Computed properties of Hf6GaPb (Pm-3)

Hf6GaPb was derived from V6GaPb (Pm-3; itself made from V3Ga by substitution) by replacing V by Ta, then replacing Ta by Hf.

How was it computed?
GPAW relaxed the cell in PBE, with GPAW's PBE PAW data sets, plane waves to 550 eV, Gaussian smearing of 0.1 eV. A copy was also relaxed with the machine-learned potential MACE-MPA-0.

Computing times, on virtual CPUs of a shared server
Method | k-points | One run
PBE (GPAW) | 7×7×7 | 2.4 min on 2 CPUs
r2SCAN+rVV10 (VASP) | 7×7×7 | not given
MACE-MPA-0 | n/a | under 1 s on 1 CPU
One run is the wall time to compute the 8-atom cell from scratch, at fixed geometry with those k-points, plus any analysis of its bands, orbitals and charges, which differs between methods.

The density of states is a broadened average over interpolated bands, and can be 20% or more from the value at the Fermi level itself.

Where are the atoms?
data_Hf6GaPb
_symmetry_space_group_name_H-M 'Pm-3'
_symmetry_Int_Tables_number 200
_cell_length_a 5.565
_cell_length_b 5.565
_cell_length_c 5.565
_cell_angle_alpha 90
_cell_angle_beta 90
_cell_angle_gamma 90
loop_
_atom_site_label
_atom_site_fract_x
_atom_site_fract_y
_atom_site_fract_z
Hf1 0 0.5 0.2467
Ga1 0 0 0
Pb1 0.5 0.5 0.5

What is known of its stability?
At 0 K, MACE-MPA-0 finds no imaginary vibration in a supercell of 64 atoms.

What does the calculation predict?
Formation energy (eV/atom): PBE gives −0.079, MACE-MPA-0 gives −0.084
Volume per atom (Å³): PBE gives 21.55, MACE-MPA-0 gives 21.33
Bulk modulus (GPa): MACE-MPA-0 gives 85
Density of states at E_F (states/eV per atom): PBE gives 1.04

It has no band gap in PBE, and the states at the Fermi level are mainly Hf d.